Relaxed structures: Ti5Nb2

Films of Ti5Nb2 with (001) faces were cut to different thicknesses. Each has the bulk's composition, and bare surfaces. Indices refer to the conventional cell of the ordered crystal (C2/c). The in-plane lattice was held at the bulk's, and all atoms relaxed.

Ti5Nb2 (C2/c), relaxed in PBEsol:
{"group": "C2/c", "cell": {"a": 16.889, "b": 5.244, "c": 5.38, "beta": 94.16}, "sites": [["Nb", "8f", 0.0726, 0.3729, 0.8803], ["Ti", "4e", 0, 0.1178, 0.25], ["Ti", "8f", 0.1441, 0.1086, 0.518], ["Ti", "8f", 0.2146, 0.4021, 0.1659]]}

The (001) surface of Ti5Nb2 (C2/c), 5.4 Å film, relaxed in r2SCAN (doubtful: the cells may differ in a second way, such as a distortion that only some of them made, so their differences needn't come from the stated change):
14
Lattice="8.9027 -0.0165 0 -1.5757 5.0735 0 0 0 18.1722" pbc="T T F"
Ti 5.198 4.98 6.785
Nb 0.37 1.973 7.334
Ti 4.835 2.133 7.355
Ti 7.464 4.284 7.932
Ti 2.855 4.234 8.029
Ti 2.53 1.356 8.794
Nb 7.077 1.57 8.759
Nb 0.625 3.604 9.414
Ti 5.171 3.817 9.378
Ti 4.847 0.939 10.143
Ti 0.237 0.89 10.24
Ti 2.867 3.04 10.817
Nb 7.332 3.2 10.838
Ti 2.503 0.193 11.387

The (001) surface of Ti5Nb2 (C2/c), 5.4 Å film, relaxed in PBEsol (doubtful: the cells may differ in a second way, such as a distortion that only some of them made, so their differences needn't come from the stated change):
14
Lattice="8.8425 0.0005 0 -1.5554 5.0084 0 0 0 18.1722" pbc="T T F"
Ti 5.166 4.95 6.803
Nb 0.361 1.933 7.351
Ti 4.824 2.153 7.367
Ti 7.401 4.237 7.938
Ti 2.856 4.205 8.015
Ti 2.53 1.349 8.777
Nb 7.025 1.561 8.783
Nb 0.634 3.563 9.389
Ti 5.129 3.776 9.395
Ti 0.258 0.887 10.234
Ti 4.803 0.919 10.158
Ti 2.835 2.972 10.805
Nb 7.298 3.191 10.821
Ti 2.493 0.175 11.369

The (001) surface of Ti5Nb2 (C2/c), 8.0 Å film, relaxed in r2SCAN:
21
Lattice="8.9027 -0.0165 0 -1.5757 5.0735 0 0 0 20.8552" pbc="T T F"
Ti 5.171 4.831 6.629
Ti 4.531 1.998 7.279
Nb 0.561 2.188 7.461
Ti -1.166 4.501 7.89
Ti 2.726 4.186 8.048
Nb 7.063 1.562 8.42
Ti 2.428 1.346 8.981
Ti 5.264 3.876 9.128
Nb 0.505 3.64 9.774
Ti 4.927 0.998 9.944
Ti 0.054 0.818 10.428
Ti 3.263 3.262 10.911
Nb 6.986 2.871 11.081
Ti 2.931 0.37 11.727
Ti 5.125 4.965 11.874
Nb 1.183 2.517 12.435
Ti 4.847 2.064 12.807
Ti -1.027 4.544 12.965
Nb 7.763 1.643 13.394
Ti 3.024 4.311 13.576
Ti 2.466 1.21 14.227

The (001) surface of Ti5Nb2 (C2/c), 8.0 Å film, relaxed in PBEsol:
21
Lattice="8.8425 0.0005 0 -1.5554 5.0084 0 0 0 20.8552" pbc="T T F"
Ti 5.161 4.787 6.671
Ti 4.51 2.016 7.309
Nb 0.528 2.109 7.499
Ti -1.166 4.389 7.924
Ti 2.702 4.152 8.056
Nb 6.996 1.542 8.489
Ti 2.405 1.367 9.005
Ti 5.217 3.847 9.147
Nb 0.526 3.588 9.772
Ti 4.87 1.005 9.966
Ti 0.057 0.801 10.428
Ti 3.263 3.251 10.889
Nb 6.935 2.833 11.083
Ti 2.923 0.388 11.709
Ti 5.089 4.947 11.85
Nb 1.207 2.489 12.366
Ti 4.822 2.065 12.799
Ti -0.967 4.451 12.932
Nb 7.771 1.613 13.357
Ti 2.987 4.288 13.546
Ti 2.436 1.195 14.185

The (001) surface of Ti5Nb2 (C2/c), 10.7 Å film, relaxed in r2SCAN (doubtful: the cells may differ in a second way, such as a distortion that only some of them made, so their differences needn't come from the stated change):
28
Lattice="8.9027 -0.0165 0 -1.5757 5.0735 0 0 0 23.5382" pbc="T T F"
Ti 5.213 4.715 6.712
Ti 4.932 1.969 7.265
Nb 0.669 1.723 7.438
Ti 2.855 3.933 7.882
Ti 7.592 4.014 7.854
Nb 7.295 1.321 8.614
Ti 2.704 1.293 8.994
Ti 5.238 3.632 9.315
Nb 0.737 3.474 9.514
Ti 5.039 0.726 9.882
Ti 0.324 0.628 10.241
Nb 7.336 2.892 11.027
Ti 3.047 3.262 11.045
Ti 2.732 0.221 11.717
Ti 6.92 -0.005 11.821
Ti 5.029 2.028 12.493
Nb 0.74 2.397 12.511
Ti -1.15 4.678 13.298
Ti 3.037 4.564 13.656
Nb 7.339 1.815 14.024
Ti 2.838 1.658 14.223
Ti 5.372 3.997 14.544
Nb 0.781 3.969 14.924
Ti 0.484 1.275 15.684
Ti 5.221 1.356 15.656
Nb 7.407 3.567 16.1
Ti 3.144 3.32 16.273
Ti 2.863 0.574 16.827

The (001) surface of Ti5Nb2 (C2/c), 10.7 Å film, relaxed in PBEsol (doubtful: the cells may differ in a second way, such as a distortion that only some of them made, so their differences needn't come from the stated change):
28
Lattice="8.8425 0.0005 0 -1.5554 5.0084 0 0 0 23.5382" pbc="T T F"
Ti 5.334 4.762 6.792
Ti 5.033 1.989 7.311
Nb 0.564 1.837 7.457
Ti 2.95 3.963 7.909
Ti -1.221 4.067 7.933
Ti 2.649 1.195 8.736
Nb 7.21 1.352 8.786
Ti 5.255 3.635 9.353
Nb 0.827 3.438 9.561
Ti 4.9 0.757 9.986
Ti 0.407 0.66 10.276
Nb 7.302 2.913 11.032
Ti 3.036 3.052 10.972
Ti 2.75 0.212 11.704
Ti 6.837 0.02 11.834
Nb 0.73 2.327 12.506
Ti 4.996 2.188 12.567
Ti -1.218 4.579 13.262
Ti 3.131 4.483 13.552
Nb 7.204 1.802 13.977
Ti 2.776 1.605 14.185
Nb 0.821 3.888 14.752
Ti 5.382 4.045 14.802
Ti 0.41 1.173 15.605
Ti 5.082 1.277 15.629
Nb 7.468 3.403 16.081
Ti 2.998 3.251 16.227
Ti 2.698 0.478 16.746

The (001) surface of Ti5Nb2 (C2/c), 13.4 Å film, relaxed in r2SCAN:
35
Lattice="8.9027 -0.0165 0 -1.5757 5.0735 0 0 0 26.2212" pbc="T T F"
Ti 5.219 4.848 6.648
Ti 4.657 2.033 7.253
Nb 0.546 2.065 7.382
Ti -1.179 4.401 7.833
Ti 2.792 4.163 7.977
Nb 7.112 1.528 8.491
Ti 2.496 1.368 8.917
Ti 5.272 3.829 9.189
Nb 0.569 3.614 9.63
Ti 4.96 0.957 9.933
Ti 0.151 0.769 10.278
Ti 3.127 3.272 10.859
Nb 7.106 2.98 11.066
Ti 2.846 0.353 11.703
Ti 6.812 -0.012 11.861
Nb 0.968 2.447 12.402
Ti 4.914 2.144 12.638
Ti -0.956 4.732 13.111
Ti 3 4.331 13.583
Nb 7.655 1.743 13.819
Ti 2.656 1.479 14.36
Ti 5.719 4.027 14.519
Nb 0.72 3.778 15.155
Ti 5.409 1.199 15.362
Ti 0.376 0.838 15.943
Ti 3.634 3.327 16.288
Nb 7.323 2.931 16.591
Ti 3.325 0.443 17.032
Ti 7.007 -0.013 17.304
Nb 1.537 2.579 17.73
Ti 5.181 2.123 18.244
Ti -0.585 4.586 18.388
Nb 8.22 1.666 18.84
Ti 3.274 4.385 18.968
Ti 2.792 1.313 19.573

The (001) surface of Ti5Nb2 (C2/c), 13.4 Å film, relaxed in PBEsol:
35
Lattice="8.8425 0.0005 0 -1.5554 5.0084 0 0 0 26.2212" pbc="T T F"
Ti 5.191 4.865 6.746
Ti 4.75 2.073 7.314
Nb 0.482 2.003 7.455
Ti -1.248 4.268 7.911
Ti 2.793 4.111 7.991
Nb 7.067 1.493 8.672
Ti 2.482 1.333 8.86
Ti 5.201 3.795 9.275
Nb 0.61 3.565 9.637
Ti 4.856 0.931 9.982
Ti 0.2 0.763 10.307
Ti 3.069 3.189 10.889
Nb 7.074 2.965 11.089
Ti 2.811 0.346 11.718
Ti 6.741 0.023 11.858
Nb 0.948 2.44 12.433
Ti 4.865 2.151 12.643
Ti -0.946 4.688 13.111
Ti 2.99 4.314 13.578
Nb 7.61 1.763 13.788
Ti 2.65 1.498 14.363
Ti 5.705 3.99 14.503
Nb 0.708 3.734 15.132
Ti 5.437 1.179 15.332
Ti 0.334 0.804 15.914
Ti 3.689 3.314 16.239
Nb 7.251 2.882 16.584
Ti 3.338 0.471 16.946
Ti 5.417 4.99 17.361
Nb 1.549 2.524 17.549
Ti 5.142 2.095 18.231
Ti -0.458 4.513 18.31
Nb 8.241 1.667 18.767
Ti 3.13 4.315 18.907
Ti 2.74 1.358 19.476
